Relaxed structures: RuCo4Si5

In RuCo4Si5, one Co atom in 16 (next to 5 Co, 1 Ru and 8 Si) was replaced by Ni or Cu. All runs used one cell of 40 atoms, in which the atoms and the lattice relaxed.

RuCo4Si5 (P4/mmm), relaxed in r2SCAN:
{"group": "P4/mmm", "cell": {"a": 2.843, "c": 13.328}, "sites": [["Co", "2g", 0, 0, 0.0972], ["Co", "2g", 0, 0, 0.2917], ["Ru", "1b", 0, 0, 0.5], ["Si", "1c", 0.5, 0.5, 0], ["Si", "2h", 0.5, 0.5, 0.1946], ["Si", "2h", 0.5, 0.5, 0.3889]]}

Ni substituting for Co (next to 5 Co, 1 Ru and 8 Si) in RuCo4Si5 (P4/mmm), 1 in 16, relaxed in PBEsol:
{"group": "I4mm", "cell": {"a": 5.69, "c": 26.755}, "sites": [["Co", "2a", 0, 0, 0.0486], ["Co", "2a", 0, 0, 0.3539], ["Co", "2a", 0, 0, 0.4512], ["Co", "2a", 0, 0, 0.5485], ["Co", "2a", 0, 0, 0.6461], ["Co", "2a", 0, 0, 0.8538], ["Co", "2a", 0, 0, 0.9508], ["Co", "4b", 0, 0.5, 0.0489], ["Co", "4b", 0, 0.5, 0.1463], ["Co", "4b", 0, 0.5, 0.3539], ["Co", "4b", 0, 0.5, 0.4512], ["Ni", "2a", 0, 0, 0.1463], ["Ru", "2a", 0, 0, 0.2498], ["Ru", "2a", 0, 0, 0.7502], ["Ru", "4b", 0, 0.5, 0.2501], ["Si", "8c", 0.2486, 0.2486, 0.695], ["Si", "8c", 0.2487, 0.2487, 0.5972], ["Si", "8c", 0.2495, 0.2495, 0.9999], ["Si", "8c", 0.2496, 0.2496, 0.3054], ["Si", "8c", 0.25, 0.25, 0.9025]]}

Ni substituting for Co (next to 5 Co, 1 Ru and 8 Si) in RuCo4Si5 (P4/mmm), 1 in 16, relaxed in r2SCAN:
{"group": "I4mm", "cell": {"a": 5.695, "c": 26.638}, "sites": [["Co", "2a", 0, 0, 0.0485], ["Co", "2a", 0, 0, 0.3542], ["Co", "2a", 0, 0, 0.4513], ["Co", "2a", 0, 0, 0.5484], ["Co", "2a", 0, 0, 0.6459], ["Co", "2a", 0, 0, 0.8541], ["Co", "2a", 0, 0, 0.951], ["Co", "4b", 0, 0.5, 0.0487], ["Co", "4b", 0, 0.5, 0.146], ["Co", "4b", 0, 0.5, 0.3542], ["Co", "4b", 0, 0.5, 0.4514], ["Ni", "2a", 0, 0, 0.146], ["Ru", "2a", 0, 0, 0.2497], ["Ru", "2a", 0, 0, 0.7502], ["Ru", "4b", 0, 0.5, 0.2501], ["Si", "8c", 0.2486, 0.2486, 0.6946], ["Si", "8c", 0.2487, 0.2487, 0.597], ["Si", "8c", 0.2496, 0.2496, 0.9999], ["Si", "8c", 0.2496, 0.2496, 0.3057], ["Si", "8c", 0.25, 0.25, 0.9028]]}

Cu substituting for Co (next to 5 Co, 1 Ru and 8 Si) in RuCo4Si5 (P4/mmm), 1 in 16, spin-polarized, relaxed in PBEsol:
{"group": "I4mm", "cell": {"a": 5.684, "c": 26.95}, "sites": [["Co", "2a", 0, 0, 0.048], ["Co", "2a", 0, 0, 0.354], ["Co", "2a", 0, 0, 0.4504], ["Co", "2a", 0, 0, 0.5471], ["Co", "2a", 0, 0, 0.6467], ["Co", "2a", 0, 0, 0.8542], ["Co", "2a", 0, 0, 0.9503], ["Co", "4b", 0, 0.5, 0.0482], ["Co", "4b", 0, 0.5, 0.1468], ["Co", "4b", 0, 0.5, 0.3539], ["Co", "4b", 0, 0.5, 0.4508], ["Cu", "2a", 0, 0, 0.1462], ["Ru", "2a", 0, 0, 0.25], ["Ru", "2a", 0, 0, 0.7517], ["Ru", "4b", 0, 0.5, 0.2508], ["Si", "8c", 0.2456, 0.2456, 0.5966], ["Si", "8c", 0.2459, 0.2459, 0.6959], ["Si", "8c", 0.2489, 0.2489, 0.3058], ["Si", "8c", 0.249, 0.249, 0.9993], ["Si", "8c", 0.25, 0.25, 0.9025]]}

Cu substituting for Co (next to 5 Co, 1 Ru and 8 Si) in RuCo4Si5 (P4/mmm), 1 in 16, spin-polarized, relaxed in r2SCAN (doubtful):
{"group": "I4mm", "cell": {"a": 5.645, "c": 27.663}, "sites": [["Co", "2a", 0, 0, 0.0488], ["Co", "2a", 0, 0, 0.3536], ["Co", "2a", 0, 0, 0.451], ["Co", "2a", 0, 0, 0.5488], ["Co", "2a", 0, 0, 0.6467], ["Co", "2a", 0, 0, 0.8532], ["Co", "2a", 0, 0, 0.9506], ["Co", "4b", 0, 0.5, 0.0491], ["Co", "4b", 0, 0.5, 0.1468], ["Co", "4b", 0, 0.5, 0.3533], ["Co", "4b", 0, 0.5, 0.4509], ["Cu", "2a", 0, 0, 0.1467], ["Ru", "2a", 0, 0, 0.2499], ["Ru", "2a", 0, 0, 0.7504], ["Ru", "4b", 0, 0.5, 0.2501], ["Si", "8c", 0.2475, 0.2475, 0.6961], ["Si", "8c", 0.2479, 0.2479, 0.598], ["Si", "8c", 0.2492, 0.2492, 0.3041], ["Si", "8c", 0.2493, 0.2493, 0.9999], ["Si", "8c", 0.25, 0.25, 0.9018]]}
